Relaxed structures: FeTe2

Films of FeTe2 with (001) faces were cut to different thicknesses. Each has the bulk's composition, and bare surfaces. The in-plane lattice was held at the bulk's, and all atoms relaxed.

The (001) surface of FeTe2 (Pnnm), 3.9 Å film, relaxed in PBE (GPAW) (doubtful):
6
Lattice="5.2456 0 0 0 6.2471 0 0 0 14.9448" pbc="T T F"
Te 3.928 1.556 6.184
Te 1.318 4.691 6.184
Fe 0 0 7.472
Fe 2.623 3.124 7.472
Te 1.305 1.568 8.761
Te 3.941 4.679 8.761

The (001) surface of FeTe2 (Pnnm), 5.8 Å film, relaxed in PBE (GPAW) (doubtful):
9
Lattice="5.2456 0 0 0 6.2471 0 0 0 16.8896" pbc="T T F"
Te 3.716 0.98 6.511
Te 1.53 5.267 6.511
Fe 2.623 3.124 7.022
Fe 0 0 8.445
Te 1.021 2.143 8.445
Te 4.225 4.105 8.445
Fe 2.623 3.124 9.868
Te 3.716 0.98 10.378
Te 1.53 5.267 10.378

The (001) surface of FeTe2 (Pnnm), 7.8 Å film, relaxed in PBE (GPAW) (doubtful):
12
Lattice="5.2456 0 0 0 6.2471 0 0 0 18.8344" pbc="T T F"
Te 3.755 0.966 6.45
Te 1.491 5.282 6.45
Fe 2.623 3.124 6.828
Fe 0 0 8.388
Te 1.168 2.232 8.528
Te 4.077 4.015 8.528
Te 3.791 0.891 10.307
Te 1.454 5.356 10.307
Fe 2.623 3.124 10.446
Fe 0 0 12.007
Te 1.132 2.158 12.384
Te 4.113 4.089 12.384

The (001) surface of FeTe2 (Pnnm), 9.7 Å film, relaxed in PBE (GPAW) (doubtful):
15
Lattice="5.2456 0 0 0 6.2471 0 0 0 20.7793" pbc="T T F"
Te 3.762 0.956 6.452
Te 1.484 5.291 6.452
Fe 2.623 3.124 6.823
Fe 0 0 8.43
Te 1.166 2.219 8.507
Te 4.08 4.028 8.507
Te 3.814 0.858 10.39
Fe 2.623 3.124 10.39
Te 1.432 5.389 10.39
Fe 0 0 12.349
Te 1.166 2.219 12.272
Te 4.08 4.028 12.272
Fe 2.623 3.124 13.956
Te 3.762 0.956 14.327
Te 1.484 5.291 14.327
